Relaxed structures: V12CuGe3

One point defect at a time was put into V12CuGe3: V vacancy (site 3 of 5); Cu-on-V antisite (site 3 of 5). The perfect cell has 32 atoms. Its lattice was held, and the atoms relaxed.

V12CuGe3 (Pmmm), relaxed in r2SCAN+D3(BJ):
{"group": "Pmmm", "cell": {"a": 4.689, "b": 4.703, "c": 9.359}, "sites": [["Cu", "1f", 0.5, 0.5, 0], ["Ge", "1h", 0.5, 0.5, 0.5], ["Ge", "2q", 0, 0, 0.2504], ["V", "2m", 0, 0.2552, 0], ["V", "2n", 0, 0.2489, 0.5], ["V", "2s", 0.5, 0, 0.1176], ["V", "2s", 0.5, 0, 0.3696], ["V", "4x", 0.2483, 0.5, 0.2492]]}

A neutral V vacancy (site 3 of 5) in V12CuGe3 (Pmmm), 32-atom cell, relaxed in r2SCAN:
{"group": "Fmm2", "cell": {"a": 9.436, "b": 9.467, "c": 18.847}, "sites": [["Cu", "8c", 0, 0.2476, 0.7496], ["Ge", "8c", 0, 0.2493, 0.0002], ["Ge", "8d", 0.2466, 0, 0.6242], ["Ge", "8d", 0.2485, 0, 0.3749], ["V", "4a", 0, 0, 0.0733], ["V", "4a", 0, 0, 0.3025], ["V", "4a", 0, 0, 0.4342], ["V", "4a", 0, 0, 0.5641], ["V", "4a", 0, 0, 0.6918], ["V", "4a", 0, 0, 0.8102], ["V", "4a", 0, 0, 0.9374], ["V", "16e", 0.1246, 0.2497, 0.3742], ["V", "16e", 0.1254, 0.2489, 0.6253], ["V", "16e", 0.2497, 0.1242, 0], ["V", "16e", 0.2499, 0.1272, 0.2499]]}

A neutral V vacancy (site 3 of 5) in V12CuGe3 (Pmmm), 32-atom cell, relaxed in PBEsol:
{"group": "Fmm2", "cell": {"a": 9.375, "b": 9.407, "c": 18.73}, "sites": [["Cu", "8c", 0, 0.2473, 0.7495], ["Ge", "8c", 0, 0.2491, 0.0001], ["Ge", "8d", 0.2468, 0, 0.6244], ["Ge", "8d", 0.2486, 0, 0.3749], ["V", "4a", 0, 0, 0.0736], ["V", "4a", 0, 0, 0.3018], ["V", "4a", 0, 0, 0.4342], ["V", "4a", 0, 0, 0.5637], ["V", "4a", 0, 0, 0.6915], ["V", "4a", 0, 0, 0.8105], ["V", "4a", 0, 0, 0.9375], ["V", "16e", 0.1247, 0.2495, 0.3739], ["V", "16e", 0.1257, 0.2486, 0.6256], ["V", "16e", 0.2495, 0.1274, 0.25], ["V", "16e", 0.2495, 0.1231, 0.0001]]}

A neutral Cu-on-V antisite (site 3 of 5) in V12CuGe3 (Pmmm), 32-atom cell, relaxed in r2SCAN:
{"group": "Fmm2", "cell": {"a": 9.436, "b": 9.467, "c": 18.847}, "sites": [["Cu", "4a", 0, 0, 0.1882], ["Cu", "8c", 0, 0.2499, 0.749], ["Ge", "8c", 0, 0.2495, 0.5003], ["Ge", "8d", 0.2498, 0, 0.1238], ["Ge", "8d", 0.2498, 0, 0.3754], ["V", "4a", 0, 0, 0.0589], ["V", "4a", 0, 0, 0.3154], ["V", "4a", 0, 0, 0.4375], ["V", "4a", 0, 0, 0.5658], ["V", "4a", 0, 0, 0.689], ["V", "4a", 0, 0, 0.8088], ["V", "4a", 0, 0, 0.936], ["V", "16e", 0.1246, 0.2491, 0.3743], ["V", "16e", 0.1258, 0.249, 0.6255], ["V", "16e", 0.2475, 0.127, 0.2505], ["V", "16e", 0.2488, 0.1237, 0.0005]]}

A neutral Cu-on-V antisite (site 3 of 5) in V12CuGe3 (Pmmm), 32-atom cell, relaxed in PBEsol:
{"group": "Fmm2", "cell": {"a": 9.375, "b": 9.407, "c": 18.73}, "sites": [["Cu", "4a", 0, 0, 0.1883], ["Cu", "8c", 0, 0.2499, 0.7492], ["Ge", "8c", 0, 0.2492, 0.5002], ["Ge", "8d", 0.2498, 0, 0.8753], ["Ge", "8d", 0.25, 0, 0.6238], ["V", "4a", 0, 0, 0.0586], ["V", "4a", 0, 0, 0.3159], ["V", "4a", 0, 0, 0.4374], ["V", "4a", 0, 0, 0.5651], ["V", "4a", 0, 0, 0.6896], ["V", "4a", 0, 0, 0.8095], ["V", "4a", 0, 0, 0.9362], ["V", "16e", 0.1248, 0.2488, 0.3741], ["V", "16e", 0.1261, 0.2491, 0.6255], ["V", "16e", 0.248, 0.1272, 0.2506], ["V", "16e", 0.2486, 0.123, 0.0004]]}

A neutral Cu-on-V antisite (site 3 of 5) in V12CuGe3 (Pmmm), 32-atom cell, relaxed in r2SCAN+D3(BJ):
{"group": "Fmm2", "cell": {"a": 9.379, "b": 9.406, "c": 18.718}, "sites": [["Cu", "4a", 0, 0, 0.1882], ["Cu", "8c", 0, 0.2499, 0.249], ["Ge", "8c", 0, 0.2495, 0.5003], ["Ge", "8d", 0.2496, 0, 0.1239], ["Ge", "8d", 0.2499, 0, 0.3753], ["V", "4a", 0, 0, 0.059], ["V", "4a", 0, 0, 0.3154], ["V", "4a", 0, 0, 0.4375], ["V", "4a", 0, 0, 0.5658], ["V", "4a", 0, 0, 0.6891], ["V", "4a", 0, 0, 0.8089], ["V", "4a", 0, 0, 0.9359], ["V", "16e", 0.1246, 0.2491, 0.3743], ["V", "16e", 0.1258, 0.2491, 0.6256], ["V", "16e", 0.2475, 0.1271, 0.2505], ["V", "16e", 0.2488, 0.1237, 0.0004]]}
